Relaxed structures: Sr3Cu2Zn2Sb4

In Sr3Cu2Zn2Sb4, one Zn atom in 6 was replaced by Li, Ga or Hg. All runs used one cell of 33 atoms, in which the atoms and the lattice relaxed.

Sr3Cu2Zn2Sb4 (P-3m1), relaxed in r2SCAN+D3(BJ)-ATM:
{"group": "P-3m1", "cell": {"a": 4.499, "c": 16.412}, "sites": [["Cu", "2d", "1/3", "2/3", 0.8642], ["Sb", "2d", "1/3", "2/3", 0.1337], ["Sb", "2d", "1/3", "2/3", 0.6062], ["Sr", "1a", 0, 0, 0], ["Sr", "2c", 0, 0, 0.2688], ["Zn", "2d", "1/3", "2/3", 0.4373]]}

Sr3Cu2Zn2Sb4 (P-3m1), relaxed in PBE0-1/3:
{"group": "P-3m1", "cell": {"a": 4.521, "c": 16.587}, "sites": [["Cu", "2d", "1/3", "2/3", 0.1338], ["Sb", "2d", "1/3", "2/3", 0.3922], ["Sb", "2d", "1/3", "2/3", 0.8669], ["Sr", "1a", 0, 0, 0], ["Sr", "2c", 0, 0, 0.2652], ["Zn", "2d", "1/3", "2/3", 0.562]]}

Li substituting for Zn in Sr3Cu2Zn2Sb4 (P-3m1), 1 in 6, relaxed in r2SCAN:
{"group": "P31m", "cell": {"a": 7.799, "c": 16.669}, "sites": [["Cu", "1a", 0, 0, 0.1371], ["Cu", "2b", "1/3", "2/3", 0.1358], ["Cu", "3c", 0, 0.3335, 0.863], ["Li", "1a", 0, 0, 0.5521], ["Sb", "1a", 0, 0, 0.387], ["Sb", "1a", 0, 0, 0.8656], ["Sb", "2b", "1/3", "2/3", 0.397], ["Sb", "2b", "1/3", "2/3", 0.8648], ["Sb", "3c", 0, 0.3332, 0.1338], ["Sb", "3c", 0, 0.3352, 0.6058], ["Sr", "3c", 0, 0.6621, 0.2721], ["Sr", "3c", 0, 0.6668, 0.9991], ["Sr", "3c", 0, 0.6686, 0.7267], ["Zn", "2b", "1/3", "2/3", 0.5683], ["Zn", "3c", 0, 0.3268, 0.4416]]}

Li substituting for Zn in Sr3Cu2Zn2Sb4 (P-3m1), 1 in 6, relaxed in PBEsol:
{"group": "P31m", "cell": {"a": 7.733, "c": 16.369}, "sites": [["Cu", "1a", 0, 0, 0.1388], ["Cu", "2b", "1/3", "2/3", 0.1367], ["Cu", "3c", 0, 0.3334, 0.8621], ["Li", "1a", 0, 0, 0.5515], ["Sb", "1a", 0, 0, 0.3844], ["Sb", "1a", 0, 0, 0.8658], ["Sb", "2b", "1/3", "2/3", 0.3969], ["Sb", "2b", "1/3", "2/3", 0.8649], ["Sb", "3c", 0, 0.3331, 0.1337], ["Sb", "3c", 0, 0.3334, 0.6067], ["Sr", "3c", 0, 0.6607, 0.2714], ["Sr", "3c", 0, 0.6669, 0.9992], ["Sr", "3c", 0, 0.6678, 0.7276], ["Zn", "2b", "1/3", "2/3", 0.5695], ["Zn", "3c", 0, 0.3261, 0.4405]]}

Li substituting for Zn in Sr3Cu2Zn2Sb4 (P-3m1), 1 in 6, relaxed in r2SCAN+D3(BJ)-ATM:
{"group": "P31m", "cell": {"a": 7.765, "c": 16.533}, "sites": [["Cu", "1a", 0, 0, 0.1371], ["Cu", "2b", "1/3", "2/3", 0.1359], ["Cu", "3c", 0, 0.3335, 0.8629], ["Li", "1a", 0, 0, 0.5522], ["Sb", "1a", 0, 0, 0.3866], ["Sb", "1a", 0, 0, 0.8659], ["Sb", "2b", "1/3", "2/3", 0.3967], ["Sb", "2b", "1/3", "2/3", 0.8649], ["Sb", "3c", 0, 0.3332, 0.1337], ["Sb", "3c", 0, 0.3345, 0.6062], ["Sr", "3c", 0, 0.6621, 0.2719], ["Sr", "3c", 0, 0.6668, 0.9992], ["Sr", "3c", 0, 0.6684, 0.727], ["Zn", "2b", "1/3", "2/3", 0.5684], ["Zn", "3c", 0, 0.3267, 0.4413]]}

Li substituting for Zn in Sr3Cu2Zn2Sb4 (P-3m1), 1 in 6, relaxed in HSE06:
{"group": "P31m", "cell": {"a": 7.848, "c": 16.616}, "sites": [["Cu", "1a", 0, 0, 0.8638], ["Cu", "2b", "1/3", "2/3", 0.8651], ["Cu", "3c", 0, 0.3335, 0.136], ["Li", "1a", 0, 0, 0.4468], ["Sb", "1a", 0, 0, 0.1336], ["Sb", "1a", 0, 0, 0.6129], ["Sb", "2b", "1/3", "2/3", 0.1345], ["Sb", "2b", "1/3", "2/3", 0.6045], ["Sb", "3c", 0, 0.3333, 0.8669], ["Sb", "3c", 0, 0.3352, 0.393], ["Sr", "3c", 0, 0.6634, 0.7304], ["Sr", "3c", 0, 0.6668, 0.0005], ["Sr", "3c", 0, 0.6688, 0.2711], ["Zn", "2b", "1/3", "2/3", 0.4335], ["Zn", "3c", 0, 0.3269, 0.5581]]}

Ga substituting for Zn in Sr3Cu2Zn2Sb4 (P-3m1), 1 in 6, spin-polarized, relaxed in r2SCAN:
{"group": "P31m", "cell": {"a": 7.85, "c": 16.521}, "sites": [["Cu", "1a", 0, 0, 0.8627], ["Cu", "2b", "1/3", "2/3", 0.8636], ["Cu", "3c", 0, 0.6664, 0.1347], ["Ga", "1a", 0, 0, 0.4369], ["Sb", "1a", 0, 0, 0.1338], ["Sb", "1a", 0, 0, 0.6024], ["Sb", "2b", "1/3", "2/3", 0.1334], ["Sb", "2b", "1/3", "2/3", 0.608], ["Sb", "3c", 0, 0.6593, 0.3946], ["Sb", "3c", 0, 0.6665, 0.8658], ["Sr", "3c", 0, 0.3312, 0.7322], ["Sr", "3c", 0, 0.3322, 0.2664], ["Sr", "3c", 0, 0.3331, 0.9991], ["Zn", "2b", "1/3", "2/3", 0.4409], ["Zn", "3c", 0, 0.6607, 0.5646]]}

Ga substituting for Zn in Sr3Cu2Zn2Sb4 (P-3m1), 1 in 6, spin-polarized, relaxed in PBEsol:
{"group": "P31m", "cell": {"a": 7.792, "c": 16.164}, "sites": [["Cu", "1a", 0, 0, 0.1373], ["Cu", "2b", "1/3", "2/3", 0.1374], ["Cu", "3c", 0, 0.3334, 0.8644], ["Ga", "1a", 0, 0, 0.5651], ["Sb", "1a", 0, 0, 0.3971], ["Sb", "1a", 0, 0, 0.866], ["Sb", "2b", "1/3", "2/3", 0.3911], ["Sb", "2b", "1/3", "2/3", 0.8671], ["Sb", "3c", 0, 0.3331, 0.1342], ["Sb", "3c", 0, 0.3387, 0.6059], ["Sr", "3c", 0, 0.6665, 0.0008], ["Sr", "3c", 0, 0.6669, 0.7338], ["Sr", "3c", 0, 0.6681, 0.2678], ["Zn", "2b", "1/3", "2/3", 0.5601], ["Zn", "3c", 0, 0.3389, 0.4341]]}

Ga substituting for Zn in Sr3Cu2Zn2Sb4 (P-3m1), 1 in 6, spin-polarized, relaxed in r2SCAN+D3(BJ)-ATM:
{"group": "P31m", "cell": {"a": 7.817, "c": 16.388}, "sites": [["Cu", "1a", 0, 0, 0.1371], ["Cu", "2b", "1/3", "2/3", 0.1364], ["Cu", "3c", 0, 0.3337, 0.8654], ["Ga", "1a", 0, 0, 0.5635], ["Sb", "1a", 0, 0, 0.3975], ["Sb", "1a", 0, 0, 0.8665], ["Sb", "2b", "1/3", "2/3", 0.3914], ["Sb", "2b", "1/3", "2/3", 0.8667], ["Sb", "3c", 0, 0.3336, 0.134], ["Sb", "3c", 0, 0.3408, 0.6058], ["Sr", "3c", 0, 0.6669, 0.0009], ["Sr", "3c", 0, 0.668, 0.7337], ["Sr", "3c", 0, 0.6691, 0.2676], ["Zn", "2b", "1/3", "2/3", 0.5591], ["Zn", "3c", 0, 0.3395, 0.4353]]}

Hg substituting for Zn in Sr3Cu2Zn2Sb4 (P-3m1), 1 in 6, relaxed in r2SCAN:
{"group": "P31m", "cell": {"a": 7.857, "c": 16.578}, "sites": [["Cu", "1a", 0, 0, 0.1355], ["Cu", "2b", "1/3", "2/3", 0.1353], ["Cu", "3c", 0, 0.666, 0.8647], ["Hg", "1a", 0, 0, 0.5763], ["Sb", "1a", 0, 0, 0.392], ["Sb", "1a", 0, 0, 0.8671], ["Sb", "2b", "1/3", "2/3", 0.3924], ["Sb", "2b", "1/3", "2/3", 0.8663], ["Sb", "3c", 0, 0.6487, 0.6065], ["Sb", "3c", 0, 0.6667, 0.1332], ["Sr", "3c", 0, 0.3278, 0.7325], ["Sr", "3c", 0, 0.3328, 0.2679], ["Sr", "3c", 0, 0.3338, 0.0002], ["Zn", "2b", "1/3", "2/3", 0.5588], ["Zn", "3c", 0, 0.6677, 0.4363]]}

Hg substituting for Zn in Sr3Cu2Zn2Sb4 (P-3m1), 1 in 6, relaxed in PBEsol:
{"group": "P31m", "cell": {"a": 7.788, "c": 16.282}, "sites": [["Cu", "1a", 0, 0, 0.1365], ["Cu", "2b", "1/3", "2/3", 0.1361], ["Cu", "3c", 0, 0.666, 0.864], ["Hg", "1a", 0, 0, 0.5742], ["Sb", "1a", 0, 0, 0.3905], ["Sb", "1a", 0, 0, 0.8678], ["Sb", "2b", "1/3", "2/3", 0.3913], ["Sb", "2b", "1/3", "2/3", 0.8667], ["Sb", "3c", 0, 0.6492, 0.608], ["Sb", "3c", 0, 0.6668, 0.1329], ["Sr", "3c", 0, 0.3273, 0.7331], ["Sr", "3c", 0, 0.3333, 0.2673], ["Sr", "3c", 0, 0.3339, 0.0002], ["Zn", "2b", "1/3", "2/3", 0.5595], ["Zn", "3c", 0, 0.6674, 0.4358]]}

Hg substituting for Zn in Sr3Cu2Zn2Sb4 (P-3m1), 1 in 6, relaxed in r2SCAN+D3(BJ)-ATM:
{"group": "P31m", "cell": {"a": 7.824, "c": 16.439}, "sites": [["Cu", "1a", 0, 0, 0.1356], ["Cu", "2b", "1/3", "2/3", 0.1352], ["Cu", "3c", 0, 0.666, 0.8647], ["Hg", "1a", 0, 0, 0.5757], ["Sb", "1a", 0, 0, 0.3914], ["Sb", "1a", 0, 0, 0.8674], ["Sb", "2b", "1/3", "2/3", 0.392], ["Sb", "2b", "1/3", "2/3", 0.8665], ["Sb", "3c", 0, 0.6487, 0.6071], ["Sb", "3c", 0, 0.6667, 0.133], ["Sr", "3c", 0, 0.3276, 0.7326], ["Sr", "3c", 0, 0.333, 0.2677], ["Sr", "3c", 0, 0.3338, 0.0001], ["Zn", "2b", "1/3", "2/3", 0.559], ["Zn", "3c", 0, 0.6676, 0.4362]]}

Hg substituting for Zn in Sr3Cu2Zn2Sb4 (P-3m1), 1 in 6, relaxed in PBE0-1/3:
{"group": "P31m", "cell": {"a": 7.85, "c": 16.648}, "sites": [["Cu", "1a", 0, 0, 0.8667], ["Cu", "2b", "1/3", "2/3", 0.8668], ["Cu", "3c", 0, 0.6661, 0.1331], ["Hg", "1a", 0, 0, 0.4266], ["Sb", "1a", 0, 0, 0.1319], ["Sb", "1a", 0, 0, 0.6112], ["Sb", "2b", "1/3", "2/3", 0.1325], ["Sb", "2b", "1/3", "2/3", 0.6094], ["Sb", "3c", 0, 0.6513, 0.3906], ["Sb", "3c", 0, 0.6666, 0.8676], ["Sr", "3c", 0, 0.3292, 0.2637], ["Sr", "3c", 0, 0.333, 0.736], ["Sr", "3c", 0, 0.3337, 0.9999], ["Zn", "2b", "1/3", "2/3", 0.4413], ["Zn", "3c", 0, 0.6682, 0.5638]]}
